MgPt4Zn2Ge (P4/mmm)

The starting structure is a calculated one from the Open Quantum Materials Database.

How was it computed?
The geometry is from r2SCAN (VASP, 500 eV cutoff) under symmetry constraints. Values from PBEsol (VASP) and the machine-learned potential PET-OMat-S follow a separate relaxation.

Computing times, on virtual CPUs of a shared Intel Xeon server
Method | k-points | One run
r2SCAN (VASP) | 10×10×6 | 3.6 min on 4 CPUs
PBEsol (VASP) | 10×10×6 | 1.8 min on 2 CPUs
r2SCAN+SOC (VASP) | 10×10×6 | 6.4 min on 16 CPUs
SCAN (VASP) | 10×10×6 | 14 min on 2 CPUs
SCAN+rVV10 (VASP) | 10×10×6 | 9.9 min on 2 CPUs
PET-OMat-S | n/a | under 1 s on 1 CPU
One run is the wall time to compute the 8-atom cell from scratch, at fixed geometry with those k-points, plus any analysis of its bands, orbitals and charges, which differs between methods.

The density of states is a broadened average over interpolated bands, and can be 20% or more from the value at the Fermi level itself.

Where are the atoms?
The crystal is tetragonal, P4/mmm (No. 123), with a = 4.039 Å, c = 7.226 Å. Its sites are Mg 1a (0, 0, 0); Zn 1b (0, 0, 1/2), 1c (1/2, 1/2, 0); Ge 1d (1/2, 1/2, 1/2); Pt 4i (0, 1/2, 0.260).

What is known of its stability?
At 0 K, PBEsol finds no imaginary vibration at the zone centre.

What does the calculation predict?
Method | Formation energy (eV/atom) | Bulk modulus (GPa) | Density of states within 0.4 eV of E_F (states/eV per atom) | Shear modulus (GPa)
r2SCAN | −0.595 | n/a | 0.26 | n/a
PBEsol | −0.563 | 182 | 0.28 | 68
PET-OMat-S | −0.559 | 153 | n/a | 52